Crystal record: Y2ScAsN4 (Pmm2)

Y2ScAsN4 was derived from In2GaAlN4 (Pmm2; itself made from AlN by substitution) by replacing In by Y, then replacing Ga by Sc, then replacing Al by As.

The geometry is from PBE (VASP, 520 eV cutoff) under symmetry constraints. Values from the machine-learned potential PET-OMat-S follow a separate relaxation.

Computing times, on virtual CPUs of a shared server
Method | k-points | One run
PBE (VASP) | 7×5×4 | 2.6 min on 1 CPU
SCAN (VASP) | 7×5×4 | 4.3 min on 1 CPU
PET-OMat-S | n/a | under 1 s on 1 CPU
One run is the wall time to compute the 8-atom cell from scratch, at fixed geometry with those k-points, plus any analysis of its bands, orbitals and charges, which differs between methods.

A machine-learned potential finds that this structure, once disturbed, distorts and gains at least 80 meV per atom.

Property | PBE | PET-OMat-S
Band gap (eV) | 0.27 | n/a
Formation energy (eV/atom) | −0.989 | −1.037
Volume per atom (Å³) | 15.61 | 15.61

At 0 K, PET-OMat-S finds it unstable, with imaginary vibration at the zone centre (down to 345i cm⁻¹).

The crystal is orthorhombic (Pmm2). Its primitive cell in JSON:
{"lattice_angstrom": [[3.9223, 0.0, 0.0], [0.0, 4.7595, 0.0], [0.0, 0.0, 6.6883]], "species": ["N", "N", "N", "N", "As", "Sc", "Y", "Y"], "fractional": [[0.0, 0.5, 0.6532], [0.5, 0.0, 0.8393], [0.5, 0.5, 0.1841], [0.0, 0.0, 0.3195], [0.5, 0.0, 0.173], [0.0, 0.5, 0.3288], [0.0, 0.0, 0.6589], [0.5, 0.5, 0.8431]]}

Y has 5 N at 2.27 to 2.38 Å; Sc has 5 N at 2.17 to 2.38 Å; As has 5 N at 2.19 to 2.38 Å.